Crystal record: Mg2HgZnS4 (R3m)

Mg2HgZnS4 was built from Mg2HgZnTe4 (R3m; itself made from ZnTe by substitution) by replacing Te by S.

Method
r2SCAN: meta-GGA DFT (our DFT code), gave the structure
HSE06: hybrid DFT (our DFT code), at the r2SCAN geometry

Computing times, on virtual CPUs of a shared AMD EPYC server
Method | k-points | One run
r2SCAN (our DFT code) | 8×8×8 | 1.9 min on 1 CPU
r2SCAN+D3(BJ) (our DFT code) | 8×8×8 | 44 s on 1 CPU
HSE06 (our DFT code) | 4×4×4 | 52 s on 2 CPUs
One run is the wall time to compute the 8-atom cell from scratch, at fixed geometry with those k-points, plus any analysis of its bands, orbitals and charges, which differs between methods.

In a related crystal, the mean lattice thermal conductivity at 300 K still moved with a new fit of force constants to other supercells, with denser k-meshes, and a denser mesh of phonons. Spin-orbit coupling is left out of the properties listed below, though the crystal holds Hg. The formation energy's elemental references include the S8 molecule. For the thermal conductivity, force constants were fitted to randomly displaced supercells, with k-meshes of their own, for the phonons' Boltzmann equation with three-phonon, four-phonon and isotope scattering. The crystal is perfect, ordered and at its 0 K volume, and conduction and scattering by electrons are left out. With r2SCAN or PBEsol, half of about 90 measured crystals came within a fifth and nine in ten within a factor of 2, not counting the softest and most anharmonic, for which no value is given. Heat that tunnels between modes is added, by Wigner's formula. A random alloy can conduct several times less than an ordered one, and tens of times less if its masses differ widely. A learned potential lacks long-range dipole forces, and is typically 10 to 25% from DFT.

Properties
Method | Band gap (eV) | Formation energy (eV/atom) | Volume per atom (Å³) | Mean lattice thermal conductivity at 300 K (W/(m K))
r2SCAN | 1.54 | −1.115 | 22.68 | 3.80
HSE06 | 2.11 | n/a | n/a | n/a

In r2SCAN the gap is direct; the valence edge is mainly S p; the conduction edge is mainly Hg s and S s. Local-orbital PBEsol in the program CP2K disagrees on the band gap, giving 0.99 eV.

Stability
At 0 K, r2SCAN finds no imaginary vibration at the zone centre.

Structure
The crystal is trigonal (R3m). Its primitive cell in extended XYZ format, in Å:
8
Lattice="3.9989 0 0 -1.9995 -3.4632 0 0 2.3088 -13.1007" pbc="T T T"
Mg 1.999 1.154 -11.315
Mg 0 0 -5.023
Zn 1.999 -1.154 -8.187
S 1.999 -1.154 -10.52
S 0 0 -7.477
S 0 -2.309 -4.241
S 1.999 -1.154 -0.659
Hg 0 -2.309 -1.705